Computed properties of Hf4Zr8AgAu3 (I4/mmm)

Hf4Zr8AgAu3 was modelled from HfZr2Ag (P4/mmm) by replacing 75% of the Ag by Au in an ordered pattern.

The geometry is from r2SCAN (VASP, 450 eV cutoff) under symmetry constraints. Values from PBEsol (GPAW) and the machine-learned potential SevenNet-l3i5 follow a separate relaxation.

Computing times, on virtual CPUs of a shared Intel Xeon server
Method | k-points | One run
r2SCAN (VASP) | 5×5×5 | not given
r2SCAN (GPAW) | 5×5×5 | 41 min on 8 CPUs
PBEsol (GPAW) | 5×5×5 | 5.5 min on 8 CPUs
SCAN+rVV10 (VASP) | 5×5×5 | not given
SevenNet-l3i5 | n/a | under 1 s on 1 CPU
One run is the wall time to compute the 16-atom cell from scratch, at fixed geometry with those k-points, plus any analysis of its bands, orbitals and charges, which differs between methods.

The density of states is a broadened average over interpolated bands, and can be 20% or more from the value at the Fermi level itself.

Property | r2SCAN | PBEsol | SevenNet-l3i5
Formation energy (eV/atom) | −0.278 | −0.285 | −0.277
Volume per atom (Å³) | 21.26 | 20.59 | 21.56
Bulk modulus (GPa) | n/a | n/a | 106
Density of states within 0.4 eV of E_F (states/eV per atom) | 0.82 | 0.83 | n/a

It has no band gap in r2SCAN.

At 0 K, SevenNet-l3i5 finds no imaginary vibration in a supercell of 64 atoms.

The crystal is tetragonal (I4/mmm). Its primitive cell in POSCAR format:
Hf4Zr8AgAu3
1.0
0 4.5403 4.5403
0 4.5403 -4.5403
-8.2514 0 4.5403
Zr Au Ag Hf
8 3 1 4
Direct
0.1176 0.8805 0.2629
0.1176 0.3824 0.2629
0.6195 0.8805 0.2629
0.6195 0.3824 0.2629
0.8805 0.1176 0.7371
0.8805 0.6195 0.7371
0.3824 0.1176 0.7371
0.3824 0.6195 0.7371
0.75 0.25 0.5
0.75 0.75 0.5
0.25 0.75 0.5
0.25 0.25 0.5
0 0 0
0.0012 0.4988 0.9976
0.4988 0.0012 0.0024
0.5 0.5 0